Relaxed structures: Ti5Ni3

In Ti5Ni3, every Ti atom was replaced by Zr, Nb or Hf. Each began in the structure of Ti5Ni3, and the atoms and the lattice relaxed within its symmetry.

Nb5Ni3 (P4/mmm), unstable to distortion according to a learned potential, relaxed in PBEsol (GPAW):
{"group": "P4/mmm", "cell": {"a": 2.721, "c": 15.902}, "sites": [["Nb", "1a", 0, 0, 0], ["Nb", "2g", 0, 0, 0.2343], ["Nb", "2h", 0.5, 0.5, 0.3834], ["Ni", "1b", 0, 0, 0.5], ["Ni", "2h", 0.5, 0.5, 0.117]]}

Hf5Ni3 (P4/mmm), held on the lattice of Ti5Ni3, relaxed in r2SCAN (VASP):
{"group": "P4/mmm", "cell": {"a": 2.976, "c": 12.883}, "sites": [["Hf", "1a", 0, 0, 0], ["Hf", "2g", 0, 0, 0.2336], ["Hf", "2h", 0.5, 0.5, 0.3839], ["Ni", "1b", 0, 0, 0.5], ["Ni", "2h", 0.5, 0.5, 0.1143]]}

Hf5Ni3 (P4/mmm), held on the lattice of Ti5Ni3, relaxed in PBEsol (GPAW):
{"group": "P4/mmm", "cell": {"a": 2.956, "c": 12.729}, "sites": [["Hf", "1a", 0, 0, 0], ["Hf", "2g", 0, 0, 0.234], ["Hf", "2h", 0.5, 0.5, 0.3839], ["Ni", "1b", 0, 0, 0.5], ["Ni", "2h", 0.5, 0.5, 0.1173]]}
